Crystal record: SrLaCuS3 (Cmcm)

This crystal was derived from BaLaCuS3 (Cmcm) by replacing Ba by Sr.

VASP relaxed the cell in r2SCAN, with PBE PAW potentials (S, Cu, Sr_sv, La), a 520 eV cutoff, Gaussian smearing of 0.02 eV. That geometry also served for G0W0@r2SCAN (VASP). A copy was also relaxed with PBEsol (VASP).

Computing times, on virtual CPUs of a shared Intel Xeon server
Method | k-points | One run
r2SCAN (VASP) | 7×7×3 | 11 min on 16 CPUs
PBEsol (VASP) | 7×7×3 | 2.6 min on 8 CPUs
HSE06 (VASP) | 4×4×2 | 24 min on 16 CPUs
G0W0@r2SCAN (VASP) | 4×4×1 | 44 min on 16 CPUs
One run is the wall time to compute the 12-atom cell from scratch, at fixed geometry with those k-points, plus any analysis of its bands, orbitals and charges, which differs between methods.

A machine-learned potential finds that this structure, once disturbed, distorts and gains at least 11 meV per atom. The G0W0@r2SCAN gap is rough, as its basis and k-mesh aren't fully converged. The formation energy's elemental references include the S8 molecule. Optical values are for the mean permittivity over polarisations, from direct transitions, broadened by 0.1 eV or more, and lack excitons, local fields and phonons. They have a k-mesh of their own (10×10×4), which can leave them a few per cent off. For G0W0@r2SCAN they come from the transitions of r2SCAN, all moved by the difference between the direct gaps, which can jump by a few tenths of an eV where that gap changes its k-point or its bands. The onset of absorption is not the band gap. In tests on known crystals, it was typically 23% too low in PBEsol and 8% too low in r2SCAN.

The crystal is orthorhombic (Cmcm). Its primitive cell in fractional coordinates:
a, b, c = 6.796, 6.796, 10.857 Å; α, β, γ = 90°, 90°, 145.28°
S 0.0758 0.9242 0.25
S 0.9242 0.0758 0.75
S 0.6401 0.3599 0.5828
S 0.3599 0.6401 0.4172
S 0.3599 0.6401 0.0828
S 0.6401 0.3599 0.9172
Cu 0.4721 0.5279 0.25
Cu 0.5279 0.4721 0.75
Sr 0.7491 0.2509 0.25
Sr 0.2509 0.7491 0.75
La 0 0 0
La 0 0 0.5

Method | Band gap (eV) | Formation energy (eV/atom) | Volume per atom (Å³) | Onset of strong absorption (10 per μm), in eV
r2SCAN | 1.71 | −1.962 | 23.80 | 3.12
G0W0@r2SCAN | 2.19 | n/a | n/a | 3.56
PBEsol | 1.33 | −1.741 | 22.83 | 2.79

In r2SCAN the gap is indirect; the valence edge is mainly Cu d and S p. TASK in the program GPAW has no result, as it didn't converge within the allowed steps.

A sample of this composition has been made, with a cell that fits Pnma (Ruseikina et al., 2022).